Orthorhombic SnCaZn2Hf4O12 from first principles

SnCaZn2Hf4O12 was derived from SnZn3Ti4O12 (Im-3) by replacing Ti by Hf, then replacing 33.3% of the Zn by Ca in an ordered pattern.

How was it computed?
The geometry is from PBEsol (Quantum ESPRESSO, 60 Ry cutoff) under symmetry constraints. Single-point runs followed with the hybrid HSE06@PBE (GPAW). Values from the machine-learned potential SevenNet-l3i5 follow a separate relaxation.

Computing times, on virtual CPUs of a shared server
Method | k-points | One run
PBEsol (Quantum ESPRESSO) | 4×4×4 | not given
TASK (GPAW) | 4×4×4 | 24 min on 8 CPUs
HSE06@PBE (GPAW) | 2×2×2 | 3.4 min on 6 CPUs
SevenNet-l3i5 | n/a | 1.2 s on 1 CPU
One run is the wall time to compute the 20-atom cell from scratch, at fixed geometry with those k-points, plus any analysis of its bands, orbitals and charges, which differs between methods.

A machine-learned potential finds that this structure, once disturbed, distorts and gains at least 11 meV per atom.

Where are the atoms?
The crystal is orthorhombic (Immm). Its primitive cell in fractional coordinates:
a, b, c = 6.82, 6.82, 6.82 Å; α, β, γ = 108.63°, 110.31°, 109.49°
O 0.5177 0.3211 0.1967
O 0.4823 0.6789 0.8033
O 0.1244 0.3211 0.8033
O 0.8756 0.6789 0.1967
O 0.6928 0.8257 0.5185
O 0.3072 0.1743 0.4815
O 0.6928 0.1743 0.8671
O 0.3072 0.8257 0.1329
O 0.817 0.0987 0.2817
O 0.183 0.9013 0.7183
O 0.183 0.4647 0.2817
O 0.817 0.5353 0.7183
Hf 0.5 0.5 0.5
Hf 0.5 0 0
Hf 0 0 0.5
Hf 0 0.5 0
Ca 0 0.5 0.5
Zn 0.5 0.5 0
Zn 0.5 0 0.5
Sn 0 0 0

What does the calculation predict?
Method | Band gap (eV) | Formation energy (eV/atom) | Volume per atom (Å³) | Bulk modulus (GPa)
PBEsol | 3.53 | −2.834 | 12.20 | n/a
HSE06@PBE | 4.75 | n/a | n/a | n/a
SevenNet-l3i5 | n/a | −2.752 | 12.55 | 175

In PBEsol the gap is nearly direct; the valence edge is mainly O p and Sn s.

What is known of its stability?
At 0 K, SevenNet-l3i5 finds it unstable, with imaginary vibration at the zone centre (down to 122i cm⁻¹).